Computed properties of V4Mn4Co (I4/mmm)

V4Mn4Co was modelled from V4Co5 (I4/mmm) by replacing 80% of the Co by Ni in an ordered pattern, then replacing Ni by Mn.

How was it computed?
VASP relaxed the cell in r2SCAN, with PBE PAW potentials (V_sv, Mn_pv, Co), a 500 eV cutoff, Gaussian smearing of 0.1 eV. A copy was also relaxed with PBEsol (Quantum ESPRESSO).

Computing times, on virtual CPUs of a shared Intel Xeon server
Method | k-points | One run
r2SCAN (VASP) | 10×10×10 | not given
PBEsol (Quantum ESPRESSO) | 10×10×10 | 6.1 min on 16 CPUs
One run is the wall time to compute the 9-atom cell from scratch, at fixed geometry with those k-points, plus any analysis of its bands, orbitals and charges, which differs between methods.

The cell's proportions changed by 32% as it relaxed. r2SCAN tends to overstate a metal's moments. The formation energy's elemental references include antiferromagnetic fcc Mn. The density of states is a broadened average over interpolated bands, and can be 20% or more from the value at the Fermi level itself. The spins were started parallel, and another order may lie lower.

Where are the atoms?
The crystal is tetragonal (I4/mmm). Its primitive cell in extended XYZ format, in Å:
9
Lattice="-4.3756 4.3756 1.5288 4.3756 -4.3756 1.5288 4.3756 4.3756 -1.5288" pbc="T T T"
V 2.854 0 0
V 5.897 0 0
V 0 2.854 0
V 0 5.897 0
Co 0 0 0
Mn 2.973 2.973 0
Mn 1.402 1.402 1.529
Mn 1.402 -1.402 1.529
Mn -1.402 1.402 1.529

What does the calculation predict?
Property | Method and value
Formation energy (eV/atom) | PBEsol gives −0.145
Spin moment per atom (μB) | PBEsol gives 0.40
Volume per atom (Å³) | PBEsol gives 11.39
Density of states at E_F (states/eV per atom) | PBEsol gives 0.86

The machine-learned potential SevenNet-0 has no result, as it relaxes the parent to another structure.